Relaxed structures: Ta4VC5

In Ta4VC5, one C atom in 25 (next to 6 Ta) was replaced by N, O or P. All runs used one cell of 50 atoms, in which the atoms and the lattice relaxed.

Ta4VC5 (I4/mmm), relaxed in r2SCAN:
{"group": "I4/mmm", "cell": {"a": 3.126, "c": 22.036}, "sites": [["C", "2b", 0, 0, 0.5], ["C", "4e", 0, 0, 0.0971], ["C", "4e", 0, 0, 0.3007], ["Ta", "4e", 0, 0, 0.1992], ["Ta", "4e", 0, 0, 0.4039], ["V", "2a", 0, 0, 0]]}

Ta4VC5 (I4/mmm), relaxed in PBEsol:
{"group": "I4/mmm", "cell": {"a": 3.11, "c": 21.902}, "sites": [["C", "2b", 0, 0, 0.5], ["C", "4e", 0, 0, 0.0968], ["C", "4e", 0, 0, 0.3007], ["Ta", "4e", 0, 0, 0.1991], ["Ta", "4e", 0, 0, 0.4034], ["V", "2a", 0, 0, 0]]}

N substituting for C (next to 6 Ta) in Ta4VC5 (I4/mmm), 1 in 25, relaxed in r2SCAN (doubtful: the cells may differ in a second way, such as a distortion that only some of them made, so their differences needn't come from the stated change):
{"group": "I4", "cell": {"a": 6.988, "c": 22.069}, "sites": [["C", "2a", 0, 0, 0.3004], ["C", "2a", 0, 0, 0.4988], ["C", "2a", 0, 0, 0.7026], ["C", "2a", 0, 0, 0.8972], ["C", "8c", 0.0989, 0.2974, 0.8], ["C", "8c", 0.0996, 0.2992, 0.9992], ["C", "8c", 0.0997, 0.2982, 0.2027], ["C", "8c", 0.1002, 0.2999, 0.3969], ["C", "8c", 0.1008, 0.3024, 0.601], ["N", "2a", 0, 0, 0.0993], ["Ta", "2a", 0, 0, 0.2093], ["Ta", "2a", 0, 0, 0.395], ["Ta", "2a", 0, 0, 0.6003], ["Ta", "2a", 0, 0, 0.9956], ["Ta", "8c", 0.0997, 0.2989, 0.7029], ["Ta", "8c", 0.0999, 0.2992, 0.4998], ["Ta", "8c", 0.0999, 0.3005, 0.8971], ["Ta", "8c", 0.1061, 0.3049, 0.1001], ["V", "2a", 0, 0, 0.8028], ["V", "8c", 0.126, 0.3109, 0.3]]}

N substituting for C (next to 6 Ta) in Ta4VC5 (I4/mmm), 1 in 25, relaxed in PBEsol:
{"group": "I4", "cell": {"a": 6.95, "c": 21.903}, "sites": [["C", "2a", 0, 0, 0.3001], ["C", "2a", 0, 0, 0.4992], ["C", "2a", 0, 0, 0.7034], ["C", "2a", 0, 0, 0.8969], ["C", "8c", 0.0998, 0.2992, 0.203], ["C", "8c", 0.0998, 0.2994, 0.9993], ["C", "8c", 0.0999, 0.2998, 0.8], ["C", "8c", 0.0999, 0.3001, 0.3969], ["C", "8c", 0.1005, 0.3013, 0.6008], ["N", "2a", 0, 0, 0.1], ["Ta", "2a", 0, 0, 0.2061], ["Ta", "2a", 0, 0, 0.3961], ["Ta", "2a", 0, 0, 0.6009], ["Ta", "2a", 0, 0, 0.9967], ["Ta", "8c", 0.1002, 0.3001, 0.7032], ["Ta", "8c", 0.1004, 0.3002, 0.4993], ["Ta", "8c", 0.1006, 0.3006, 0.8967], ["Ta", "8c", 0.104, 0.3041, 0.1008], ["V", "2a", 0, 0, 0.801], ["V", "8c", 0.1035, 0.3031, 0.2999]]}

O substituting for C (next to 6 Ta) in Ta4VC5 (I4/mmm), 1 in 25, relaxed in r2SCAN (doubtful: the cells may differ in a second way, such as a distortion that only some of them made, so their differences needn't come from the stated change):
{"group": "I4", "cell": {"a": 6.996, "c": 22.12}, "sites": [["C", "2a", 0, 0, 0.3013], ["C", "2a", 0, 0, 0.4985], ["C", "2a", 0, 0, 0.7023], ["C", "2a", 0, 0, 0.8967], ["C", "8c", 0.099, 0.2965, 0.8], ["C", "8c", 0.0993, 0.297, 0.2025], ["C", "8c", 0.0996, 0.2986, 0.9994], ["C", "8c", 0.1, 0.2998, 0.3968], ["C", "8c", 0.1016, 0.3037, 0.6011], ["O", "2a", 0, 0, 0.0979], ["Ta", "2a", 0, 0, 0.2127], ["Ta", "2a", 0, 0, 0.3963], ["Ta", "2a", 0, 0, 0.5992], ["Ta", "2a", 0, 0, 0.9912], ["Ta", "8c", 0.1003, 0.3014, 0.897], ["Ta", "8c", 0.1012, 0.2991, 0.7031], ["Ta", "8c", 0.1024, 0.3006, 0.4997], ["Ta", "8c", 0.113, 0.3138, 0.1001], ["V", "2a", 0, 0, 0.8053], ["V", "8c", 0.1293, 0.3131, 0.3]]}

O substituting for C (next to 6 Ta) in Ta4VC5 (I4/mmm), 1 in 25, relaxed in PBEsol (doubtful: the cells may differ in a second way, such as a distortion that only some of them made, so their differences needn't come from the stated change):
{"group": "I4", "cell": {"a": 6.959, "c": 21.959}, "sites": [["C", "2a", 0, 0, 0.3011], ["C", "2a", 0, 0, 0.4989], ["C", "2a", 0, 0, 0.7031], ["C", "2a", 0, 0, 0.8963], ["C", "8c", 0.0997, 0.2987, 0.9994], ["C", "8c", 0.0998, 0.2978, 0.2028], ["C", "8c", 0.1, 0.2999, 0.3967], ["C", "8c", 0.1002, 0.2981, 0.7999], ["C", "8c", 0.1014, 0.3025, 0.601], ["O", "2a", 0, 0, 0.0979], ["Ta", "2a", 0, 0, 0.2113], ["Ta", "2a", 0, 0, 0.3966], ["Ta", "2a", 0, 0, 0.6002], ["Ta", "2a", 0, 0, 0.9919], ["Ta", "8c", 0.1006, 0.3012, 0.8971], ["Ta", "8c", 0.1017, 0.3002, 0.7029], ["Ta", "8c", 0.1019, 0.3007, 0.4995], ["Ta", "8c", 0.1101, 0.3127, 0.1005], ["V", "2a", 0, 0, 0.8032], ["V", "8c", 0.1206, 0.3115, 0.3]]}

P substituting for C (next to 6 Ta) in Ta4VC5 (I4/mmm), 1 in 25, relaxed in r2SCAN (doubtful: the cells may differ in a second way, such as a distortion that only some of them made, so their differences needn't come from the stated change):
{"group": "I4", "cell": {"a": 7.043, "c": 22.217}, "sites": [["C", "2a", 0, 0, 0.3033], ["C", "2a", 0, 0, 0.4986], ["C", "2a", 0, 0, 0.7022], ["C", "2a", 0, 0, 0.895], ["C", "8c", 0.0987, 0.2962, 0.8], ["C", "8c", 0.0993, 0.3003, 0.9983], ["C", "8c", 0.0996, 0.2992, 0.2037], ["C", "8c", 0.1006, 0.3001, 0.3969], ["C", "8c", 0.1073, 0.2998, 0.6009], ["P", "2a", 0, 0, 0.1012], ["Ta", "2a", 0, 0, 0.2138], ["Ta", "2a", 0, 0, 0.3965], ["Ta", "2a", 0, 0, 0.5993], ["Ta", "2a", 0, 0, 0.9905], ["Ta", "8c", 0.099, 0.2971, 0.7034], ["Ta", "8c", 0.0999, 0.2981, 0.4991], ["Ta", "8c", 0.1002, 0.3017, 0.8965], ["Ta", "8c", 0.1145, 0.3205, 0.0995], ["V", "2a", 0, 0, 0.8036], ["V", "8c", 0.1307, 0.3132, 0.3006]]}

P substituting for C (next to 6 Ta) in Ta4VC5 (I4/mmm), 1 in 25, relaxed in PBEsol (doubtful: the cells may differ in a second way, such as a distortion that only some of them made, so their differences needn't come from the stated change):
{"group": "I4", "cell": {"a": 7.003, "c": 22.055}, "sites": [["C", "2a", 0, 0, 0.3032], ["C", "2a", 0, 0, 0.4992], ["C", "2a", 0, 0, 0.7029], ["C", "2a", 0, 0, 0.8943], ["C", "8c", 0.0994, 0.3002, 0.9986], ["C", "8c", 0.0996, 0.2998, 0.2037], ["C", "8c", 0.1004, 0.2987, 0.8], ["C", "8c", 0.1005, 0.3002, 0.3968], ["C", "8c", 0.1074, 0.2986, 0.6008], ["P", "2a", 0, 0, 0.1008], ["Ta", "2a", 0, 0, 0.2124], ["Ta", "2a", 0, 0, 0.3972], ["Ta", "2a", 0, 0, 0.6001], ["Ta", "2a", 0, 0, 0.9906], ["Ta", "8c", 0.0999, 0.298, 0.7035], ["Ta", "8c", 0.1002, 0.2987, 0.4987], ["Ta", "8c", 0.1005, 0.3014, 0.8964], ["Ta", "8c", 0.111, 0.3203, 0.1003], ["V", "2a", 0, 0, 0.8019], ["V", "8c", 0.119, 0.3107, 0.3006]]}
